Relaxed structures: Nb4GaC2P

In Nb4GaC2P, every Ga atom was replaced by Al, In or Sn. Each began in the structure of Nb4GaC2P, and the atoms and the lattice relaxed within its symmetry.

Nb4GaC2P (P-6m2), relaxed in optB88-vdW (VASP):
{"group": "P-6m2", "cell": {"a": 3.248, "c": 12.442}, "sites": [["C", "2h", "1/3", "2/3", 0.2608], ["Ga", "1e", "2/3", "1/3", 0], ["Nb", "2g", 0, 0, 0.1698], ["Nb", "2i", "2/3", "1/3", 0.3591], ["P", "1b", 0, 0, 0.5]]}

Nb4GaC2P (P-6m2), relaxed in SCAN (VASP):
{"group": "P-6m2", "cell": {"a": 3.245, "c": 12.403}, "sites": [["C", "2h", "1/3", "2/3", 0.2603], ["Ga", "1e", "2/3", "1/3", 0], ["Nb", "2g", 0, 0, 0.1686], ["Nb", "2i", "2/3", "1/3", 0.3596], ["P", "1b", 0, 0, 0.5]]}

Nb4GaC2P (P-6m2), relaxed in TM (VASP):
{"group": "P-6m2", "cell": {"a": 3.206, "c": 12.459}, "sites": [["C", "2h", "1/3", "2/3", 0.2613], ["Ga", "1e", "2/3", "1/3", 0], ["Nb", "2g", 0, 0, 0.1699], ["Nb", "2i", "2/3", "1/3", 0.3595], ["P", "1b", 0, 0, 0.5]]}

Nb4GaC2P (P-6m2), relaxed in HSE06 (our DFT code):
{"group": "P-6m2", "cell": {"a": 3.216, "c": 12.4}, "sites": [["C", "2h", "1/3", "2/3", 0.2619], ["Ga", "1e", "2/3", "1/3", 0], ["Nb", "2g", 0, 0, 0.1719], ["Nb", "2i", "2/3", "1/3", 0.3601], ["P", "1b", 0, 0, 0.5]]}

Nb4GaC2P (P-6m2), relaxed in HISS (our DFT code):
{"group": "P-6m2", "cell": {"a": 3.211, "c": 12.339}, "sites": [["C", "2h", "1/3", "2/3", 0.2618], ["Ga", "1e", "2/3", "1/3", 0], ["Nb", "2g", 0, 0, 0.1718], ["Nb", "2i", "2/3", "1/3", 0.3599], ["P", "1b", 0, 0, 0.5]]}

Nb4AlC2P (P-6m2), relaxed in optB88-vdW (VASP):
{"group": "P-6m2", "cell": {"a": 3.224, "c": 12.691}, "sites": [["Al", "1e", "2/3", "1/3", 0], ["C", "2h", "1/3", "2/3", 0.2635], ["Nb", "2g", 0, 0, 0.1726], ["Nb", "2i", "2/3", "1/3", 0.361], ["P", "1b", 0, 0, 0.5]]}

Nb4AlC2P (P-6m2), relaxed in SCAN (VASP):
{"group": "P-6m2", "cell": {"a": 3.218, "c": 12.677}, "sites": [["Al", "1e", "2/3", "1/3", 0], ["C", "2h", "1/3", "2/3", 0.2633], ["Nb", "2g", 0, 0, 0.1718], ["Nb", "2i", "2/3", "1/3", 0.3617], ["P", "1b", 0, 0, 0.5]]}

Nb4AlC2P (P-6m2), relaxed in TM (VASP):
{"group": "P-6m2", "cell": {"a": 3.184, "c": 12.713}, "sites": [["Al", "1e", "2/3", "1/3", 0], ["C", "2h", "1/3", "2/3", 0.2642], ["Nb", "2g", 0, 0, 0.1732], ["Nb", "2i", "2/3", "1/3", 0.3616], ["P", "1b", 0, 0, 0.5]]}

Nb4AlC2P (P-6m2), relaxed in HSE06 (our DFT code):
{"group": "P-6m2", "cell": {"a": 3.193, "c": 12.63}, "sites": [["Al", "1e", "2/3", "1/3", 0], ["C", "2h", "1/3", "2/3", 0.2645], ["Nb", "2g", 0, 0, 0.1743], ["Nb", "2i", "2/3", "1/3", 0.3618], ["P", "1b", 0, 0, 0.5]]}

Nb4AlC2P (P-6m2), relaxed in HISS (our DFT code):
{"group": "P-6m2", "cell": {"a": 3.188, "c": 12.577}, "sites": [["Al", "1e", "2/3", "1/3", 0], ["C", "2h", "1/3", "2/3", 0.2648], ["Nb", "2g", 0, 0, 0.1748], ["Nb", "2i", "2/3", "1/3", 0.362], ["P", "1b", 0, 0, 0.5]]}

Nb4InC2P (P-6m2), relaxed in optB88-vdW (VASP):
{"group": "P-6m2", "cell": {"a": 3.258, "c": 12.975}, "sites": [["C", "2h", "1/3", "2/3", 0.2707], ["In", "1e", "2/3", "1/3", 0], ["Nb", "2g", 0, 0, 0.1849], ["Nb", "2i", "2/3", "1/3", 0.3657], ["P", "1b", 0, 0, 0.5]]}

Nb4InC2P (P-6m2), relaxed in SCAN (VASP):
{"group": "P-6m2", "cell": {"a": 3.253, "c": 12.956}, "sites": [["C", "2h", "1/3", "2/3", 0.2701], ["In", "1e", "2/3", "1/3", 0], ["Nb", "2g", 0, 0, 0.1837], ["Nb", "2i", "2/3", "1/3", 0.3659], ["P", "1b", 0, 0, 0.5]]}

Nb4InC2P (P-6m2), relaxed in TM (VASP):
{"group": "P-6m2", "cell": {"a": 3.216, "c": 12.994}, "sites": [["C", "2h", "1/3", "2/3", 0.2712], ["In", "1e", "2/3", "1/3", 0], ["Nb", "2g", 0, 0, 0.1848], ["Nb", "2i", "2/3", "1/3", 0.366], ["P", "1b", 0, 0, 0.5]]}

Nb4InC2P (P-6m2), relaxed in HISS (our DFT code):
{"group": "P-6m2", "cell": {"a": 3.22, "c": 12.866}, "sites": [["C", "2h", "1/3", "2/3", 0.2714], ["In", "1e", "2/3", "1/3", 0], ["Nb", "2g", 0, 0, 0.1867], ["Nb", "2i", "2/3", "1/3", 0.3666], ["P", "1b", 0, 0, 0.5]]}

Nb4SnC2P (P-6m2), relaxed in optB88-vdW (VASP):
{"group": "P-6m2", "cell": {"a": 3.289, "c": 12.739}, "sites": [["C", "2h", "1/3", "2/3", 0.2688], ["Nb", "2g", 0, 0, 0.1825], ["Nb", "2i", "2/3", "1/3", 0.3635], ["P", "1b", 0, 0, 0.5], ["Sn", "1e", "2/3", "1/3", 0]]}

Nb4SnC2P (P-6m2), relaxed in SCAN (VASP):
{"group": "P-6m2", "cell": {"a": 3.287, "c": 12.702}, "sites": [["C", "2h", "1/3", "2/3", 0.2682], ["Nb", "2g", 0, 0, 0.1812], ["Nb", "2i", "2/3", "1/3", 0.3635], ["P", "1b", 0, 0, 0.5], ["Sn", "1e", "2/3", "1/3", 0]]}

Nb4SnC2P (P-6m2), relaxed in TM (VASP):
{"group": "P-6m2", "cell": {"a": 3.244, "c": 12.758}, "sites": [["C", "2h", "1/3", "2/3", 0.2693], ["Nb", "2g", 0, 0, 0.182], ["Nb", "2i", "2/3", "1/3", 0.3638], ["P", "1b", 0, 0, 0.5], ["Sn", "1e", "2/3", "1/3", 0]]}

Nb4SnC2P (P-6m2), relaxed in HSE06 (our DFT code):
{"group": "P-6m2", "cell": {"a": 3.257, "c": 12.672}, "sites": [["C", "2h", "1/3", "2/3", 0.2694], ["Nb", "2g", 0, 0, 0.1839], ["Nb", "2i", "2/3", "1/3", 0.3639], ["P", "1b", 0, 0, 0.5], ["Sn", "1e", "2/3", "1/3", 0]]}

Nb4SnC2P (P-6m2), relaxed in HISS (our DFT code):
{"group": "P-6m2", "cell": {"a": 3.253, "c": 12.602}, "sites": [["C", "2h", "1/3", "2/3", 0.2693], ["Nb", "2g", 0, 0, 0.1839], ["Nb", "2i", "2/3", "1/3", 0.3636], ["P", "1b", 0, 0, 0.5], ["Sn", "1e", "2/3", "1/3", 0]]}

Nb4SnC2P (P-6m2), held on the lattice of Nb4GaC2P, relaxed in r2SCAN (our DFT code):
{"group": "P-6m2", "cell": {"a": 3.24, "c": 12.403}, "sites": [["C", "2h", "1/3", "2/3", 0.2675], ["Nb", "2g", 0, 0, 0.1798], ["Nb", "2i", "2/3", "1/3", 0.3633], ["P", "1b", 0, 0, 0.5], ["Sn", "1e", "2/3", "1/3", 0]]}

Nb4SnC2P (P-6m2), held on the lattice of Nb4GaC2P, relaxed in PBEsol (our DFT code):
{"group": "P-6m2", "cell": {"a": 3.203, "c": 12.41}, "sites": [["C", "2h", "1/3", "2/3", 0.2677], ["Nb", "2g", 0, 0, 0.1794], ["Nb", "2i", "2/3", "1/3", 0.3633], ["P", "1b", 0, 0, 0.5], ["Sn", "1e", "2/3", "1/3", 0]]}

Nb4SnC2P (P-6m2), held on the lattice of Nb4GaC2P, relaxed in optB88-vdW (VASP):
{"group": "P-6m2", "cell": {"a": 3.248, "c": 12.441}, "sites": [["C", "2h", "1/3", "2/3", 0.2673], ["Nb", "2g", 0, 0, 0.1795], ["Nb", "2i", "2/3", "1/3", 0.363], ["P", "1b", 0, 0, 0.5], ["Sn", "1e", "2/3", "1/3", 0]]}

Nb4SnC2P (P-6m2), held on the lattice of Nb4GaC2P, relaxed in SCAN (VASP):
{"group": "P-6m2", "cell": {"a": 3.245, "c": 12.404}, "sites": [["C", "2h", "1/3", "2/3", 0.2668], ["Nb", "2g", 0, 0, 0.1782], ["Nb", "2i", "2/3", "1/3", 0.3631], ["P", "1b", 0, 0, 0.5], ["Sn", "1e", "2/3", "1/3", 0]]}

Nb4SnC2P (P-6m2), held on the lattice of Nb4GaC2P, relaxed in TM (VASP):
{"group": "P-6m2", "cell": {"a": 3.206, "c": 12.458}, "sites": [["C", "2h", "1/3", "2/3", 0.2679], ["Nb", "2g", 0, 0, 0.1794], ["Nb", "2i", "2/3", "1/3", 0.3634], ["P", "1b", 0, 0, 0.5], ["Sn", "1e", "2/3", "1/3", 0]]}

Nb4SnC2P (P-6m2), held on the lattice of Nb4GaC2P, relaxed in HSE06 (our DFT code):
{"group": "P-6m2", "cell": {"a": 3.217, "c": 12.396}, "sites": [["C", "2h", "1/3", "2/3", 0.2678], ["Nb", "2g", 0, 0, 0.1804], ["Nb", "2i", "2/3", "1/3", 0.3632], ["P", "1b", 0, 0, 0.5], ["Sn", "1e", "2/3", "1/3", 0]]}

Nb4SnC2P (P-6m2), held on the lattice of Nb4GaC2P, relaxed in HISS (our DFT code):
{"group": "P-6m2", "cell": {"a": 3.212, "c": 12.334}, "sites": [["C", "2h", "1/3", "2/3", 0.2676], ["Nb", "2g", 0, 0, 0.1804], ["Nb", "2i", "2/3", "1/3", 0.363], ["P", "1b", 0, 0, 0.5], ["Sn", "1e", "2/3", "1/3", 0]]}
